Ga5PN3As (Cm)

Ga5PN3As was built from Ga5P4As (Cm; itself made from GaP by substitution) by replacing 75% of the P by N in an ordered pattern.

How was it computed?
Structure relaxed by PBE in the program VASP. Relaxed separately: the machine-learned potential PET-MAD-S 1.6.

Computing times, on virtual CPUs of a shared server
Method | k-points | One run
PBE (VASP) | 9×9×9 | 4.1 min on 8 CPUs
PET-MAD-S 1.6 | n/a | under 1 s on 1 CPU
One run is the wall time to compute the 10-atom cell from scratch, at fixed geometry with those k-points, plus any analysis of its bands, orbitals and charges, which differs between methods.

The density of states is a broadened average over interpolated bands, and can be 20% or more from the value at the Fermi level itself. The formation energy's elemental references include orthorhombic P.

Where are the atoms?
The crystal is monoclinic (Cm). Its primitive cell in extended XYZ format, in Å:
10
Lattice="0 -3.5155 0 -5.8801 1.7578 0.0246 -1.5722 1.7578 -7.4184" pbc="T T T"
N -1.694 -1.758 -3.258
N -4.189 0 -4.919
N -2.089 0 -0.341
P -6.886 1.758 -6.079
Ga -1.735 1.758 -7.383
Ga -5.537 0 -3.385
Ga -4.523 1.758 -5.948
Ga -2.423 -1.758 -1.39
Ga -2.319 0 -4.157
As -4.792 1.758 -1.969

What does the calculation predict?
Property | PBE | PET-MAD-S 1.6
Formation energy (eV/atom) | −0.217 | −0.355
Volume per atom (Å³) | 15.35 | 14.78
Bulk modulus (GPa) | n/a | 122
Density of states within 0.4 eV of E_F (states/eV per atom) | 0.04 | n/a

It has no band gap in PBE.

What is known of its stability?
At 0 K, PET-MAD-S 1.6 finds no imaginary vibration in a supercell of 80 atoms. Its PBE energy of mixing from Ga5P4As and Ga5N4As in the Cm structure is +78 meV/atom.